Relaxed structures: Nb2AlC

In Nb2AlC, one Al atom in 8 was replaced by Ag, Sb or Pt. All runs used one cell of 32 atoms, in which the atoms and the lattice relaxed.

Ag substituting for Al in Nb2AlC (P63/mmc), 1 in 8, relaxed in r2SCAN:
{"group": "P-6m2", "cell": {"a": 6.222, "c": 14.015}, "sites": [["Ag", "1a", 0, 0, 0], ["Al", "1f", "2/3", "1/3", 0.5], ["Al", "3j", 0.0013, 0.5007, 0], ["Al", "3k", 0.1657, 0.3313, 0.5], ["C", "2h", "1/3", "2/3", 0.2501], ["C", "6n", 0.334, 0.167, 0.2509], ["Nb", "2g", 0, 0, 0.3395], ["Nb", "2i", "2/3", "1/3", 0.1626], ["Nb", "6n", 0.1669, 0.3337, 0.1638], ["Nb", "6n", 0.5001, 0.0003, 0.3401]]}

Ag substituting for Al in Nb2AlC (P63/mmc), 1 in 8, relaxed in PBEsol:
{"group": "P-6m2", "cell": {"a": 6.198, "c": 13.893}, "sites": [["Ag", "1a", 0, 0, 0], ["Al", "1f", "2/3", "1/3", 0.5], ["Al", "3j", 0.0002, 0.5001, 0], ["Al", "3k", 0.1657, 0.3314, 0.5], ["C", "2h", "1/3", "2/3", 0.2504], ["C", "6n", 0.334, 0.167, 0.2509], ["Nb", "2g", 0, 0, 0.339], ["Nb", "2i", "2/3", "1/3", 0.1631], ["Nb", "6n", 0.1669, 0.3338, 0.1642], ["Nb", "6n", 0.5001, 0.0003, 0.3396]]}

Ag substituting for Al in Nb2AlC (P63/mmc), 1 in 8, relaxed in HSE06:
{"group": "P-6m2", "cell": {"a": 6.198, "c": 13.954}, "sites": [["Ag", "1a", 0, 0, 0], ["Al", "1f", "2/3", "1/3", 0.5], ["Al", "3j", 0.001, 0.5005, 0], ["Al", "3k", 0.1655, 0.3309, 0.5], ["C", "2h", "1/3", "2/3", 0.2504], ["C", "6n", 0.3339, 0.167, 0.2511], ["Nb", "2g", 0, 0, 0.339], ["Nb", "2i", "2/3", "1/3", 0.1635], ["Nb", "6n", 0.167, 0.3339, 0.1648], ["Nb", "6n", 0.5002, 0.0005, 0.3398]]}

Sb substituting for Al in Nb2AlC (P63/mmc), 1 in 8, relaxed in r2SCAN:
{"group": "P-6m2", "cell": {"a": 6.247, "c": 13.918}, "sites": [["Al", "1f", "2/3", "1/3", 0.5], ["Al", "3j", 0.5013, 0.0026, 0], ["Al", "3k", 0.1665, 0.333, 0.5], ["C", "2h", "1/3", "2/3", 0.251], ["C", "6n", 0.3333, 0.1666, 0.2512], ["Nb", "2g", 0, 0, 0.3398], ["Nb", "2i", "2/3", "1/3", 0.1618], ["Nb", "6n", 0.167, 0.3339, 0.1624], ["Nb", "6n", 0.5002, 0.0003, 0.3394], ["Sb", "1a", 0, 0, 0]]}

Sb substituting for Al in Nb2AlC (P63/mmc), 1 in 8, relaxed in PBEsol:
{"group": "P-6m2", "cell": {"a": 6.217, "c": 13.817}, "sites": [["Al", "1f", "2/3", "1/3", 0.5], ["Al", "3j", 0.5016, 0.0032, 0], ["Al", "3k", 0.1666, 0.3332, 0.5], ["C", "2h", "1/3", "2/3", 0.251], ["C", "6n", 0.3333, 0.1666, 0.2511], ["Nb", "2g", 0, 0, 0.3393], ["Nb", "2i", "2/3", "1/3", 0.1623], ["Nb", "6n", 0.1669, 0.3338, 0.1627], ["Nb", "6n", 0.5001, 0.0002, 0.339], ["Sb", "1a", 0, 0, 0]]}

Sb substituting for Al in Nb2AlC (P63/mmc), 1 in 8, relaxed in HSE06:
{"group": "P-6m2", "cell": {"a": 6.234, "c": 13.8}, "sites": [["Al", "1f", "2/3", "1/3", 0.5], ["Al", "3j", 0.5018, 0.0035, 0], ["Al", "3k", 0.1666, 0.3333, 0.5], ["C", "2h", "1/3", "2/3", 0.2509], ["C", "6n", 0.3333, 0.1666, 0.2511], ["Nb", "2g", 0, 0, 0.3391], ["Nb", "2i", "2/3", "1/3", 0.1625], ["Nb", "6n", 0.1668, 0.3336, 0.163], ["Nb", "6n", 0.5001, 0.0003, 0.3386], ["Sb", "1a", 0, 0, 0]]}

Pt substituting for Al in Nb2AlC (P63/mmc), 1 in 8, relaxed in r2SCAN:
{"group": "P-6m2", "cell": {"a": 6.223, "c": 13.931}, "sites": [["Al", "1f", "2/3", "1/3", 0.5], ["Al", "3j", 0.5045, 0.009, 0], ["Al", "3k", 0.1652, 0.3304, 0.5], ["C", "2h", "1/3", "2/3", 0.2491], ["C", "6n", 0.3335, 0.1668, 0.2497], ["Nb", "2g", 0, 0, 0.338], ["Nb", "2i", "2/3", "1/3", 0.1634], ["Nb", "6n", 0.0004, 0.5002, 0.3393], ["Nb", "6n", 0.1667, 0.3333, 0.1615], ["Pt", "1a", 0, 0, 0]]}

Pt substituting for Al in Nb2AlC (P63/mmc), 1 in 8, relaxed in PBEsol:
{"group": "P-6m2", "cell": {"a": 6.195, "c": 13.825}, "sites": [["Al", "1f", "2/3", "1/3", 0.5], ["Al", "3j", 0.5039, 0.0079, 0], ["Al", "3k", 0.1654, 0.3307, 0.5], ["C", "2h", "1/3", "2/3", 0.2492], ["C", "6n", 0.3337, 0.1668, 0.2497], ["Nb", "2g", 0, 0, 0.3375], ["Nb", "2i", "2/3", "1/3", 0.1634], ["Nb", "6n", 0.0003, 0.5002, 0.3386], ["Nb", "6n", 0.1665, 0.333, 0.1619], ["Pt", "1a", 0, 0, 0]]}

Pt substituting for Al in Nb2AlC (P63/mmc), 1 in 8, relaxed in HSE06:
{"group": "P-6m2", "cell": {"a": 6.202, "c": 13.855}, "sites": [["Al", "1f", "2/3", "1/3", 0.5], ["Al", "3j", 0.5044, 0.0089, 0], ["Al", "3k", 0.1648, 0.3296, 0.5], ["C", "2h", "1/3", "2/3", 0.2492], ["C", "6n", 0.3337, 0.1669, 0.2497], ["Nb", "2g", 0, 0, 0.337], ["Nb", "2i", "2/3", "1/3", 0.1641], ["Nb", "6n", 0.0002, 0.5001, 0.3388], ["Nb", "6n", 0.1668, 0.3337, 0.1624], ["Pt", "1a", 0, 0, 0]]}
